Computed properties of Ga5BN6 (P-62m)

This crystal was modelled from BN (P-6m2) by replacing 83.3% of the B by Ga in an ordered pattern.

Method
The geometry is from r2SCAN+rVV10 (VASP, 520 eV cutoff) under symmetry constraints. Single-point runs followed with the hybrid HSE06 (VASP) and RPA@r2SCAN (VASP). Values from rev-vdW-DF2 (Quantum ESPRESSO) follow a separate relaxation.

Computing times, on virtual CPUs of a shared Intel Xeon server
Method | k-points | One run
r2SCAN+rVV10 (VASP) | 7×7×4 | not given
rev-vdW-DF2 (Quantum ESPRESSO) | 7×7×4 | 2.6 min on 6 CPUs
GLLB-SC (GPAW) | 7×7×4 | not given
mTASK (VASP) | 7×7×4 | not given
DD-r2SCANH (VASP) | 4×4×2 | not given
HSE06 (VASP) | 4×4×3 | not given
RPA@r2SCAN (VASP) | n/a | not given
HSE06+BSE (VASP) | 7×7×4 | not given
One run is the wall time to compute the 12-atom cell from scratch, at fixed geometry with those k-points, plus any analysis of its bands, orbitals and charges, which differs between methods. One run of DD-r2SCANH (VASP) leaves out the run for its permittivity. Semilocal runs correct the energies, forces and stresses of HSE06 (VASP) for a coarse k-mesh, and a single run's time leaves them out. The time of a method with +BSE in its name includes its semilocal bands and screening, but not the run whose gap it borrows. The RPA's time for a cell covers about twenty starts of its program, on the primitive cell and several k-meshes, which count as one run.

The cell's proportions changed by 30% as it relaxed. A machine-learned potential finds that this structure, once disturbed, distorts and gains at least 199 meV per atom. The RPA's numerical error is about 5 meV per atom in a crystal with a clear gap and 15 in one without, or at times three times that, so it doesn't resolve smaller differences. The HSE06 k-mesh is coarse, which can put its gap about 0.05 eV off.

Structure
data_Ga5BN6
_symmetry_space_group_name_H-M 'P-62m'
_symmetry_Int_Tables_number 189
_cell_length_a 5.353
_cell_length_b 5.353
_cell_length_c 5.995
_cell_angle_alpha 90
_cell_angle_beta 90
_cell_angle_gamma 120
loop_
_atom_site_label
_atom_site_fract_x
_atom_site_fract_y
_atom_site_fract_z
B1 0 0 0
Ga1 0.3333 0.6667 0
Ga2 0 0.6701 0.5
N1 0 0 0.5
N2 0.3333 0.6667 0.5
N3 0 0.2828 0

Ga has 3 N at 1.77 to 1.93 Å; B has 3 N at 1.51 Å.

Properties
Property | r2SCAN+rVV10 | HSE06 | rev-vdW-DF2 | RPA@r2SCAN
Band gap (eV) | 2.20 | 3.09 | 1.72 | n/a
Formation energy (eV/atom) | −0.392 | n/a | −0.297 | −0.283
Volume per atom (Å³) | 12.40 | n/a | 12.86 | n/a
Harmonic-mean electron mass (m_e) | 0.268 | 0.289 | n/a | n/a
Harmonic-mean hole mass (m_e) | 1.84 | 1.73 | n/a | n/a

In r2SCAN+rVV10 the gap is indirect; the valence edge is mainly N p; the conduction edge is mainly N s and Ga s. Excitons were added by the Bethe-Salpeter equation (HSE06+BSE, in VASP), on r2SCAN bands moved rigidly to the gap of HSE06. The equation's k-mesh and limited bands can put its refractive index 5% off, or 10% near the absorption edge. HSE06's gap is often 1 to 3 eV too narrow in a wide-gap crystal, and about 1 eV in a thin film, which puts the excitons too low by as much, and an index up to 15% too high. In HSE06+BSE, the mean refractive index at 589 nm is 2.44.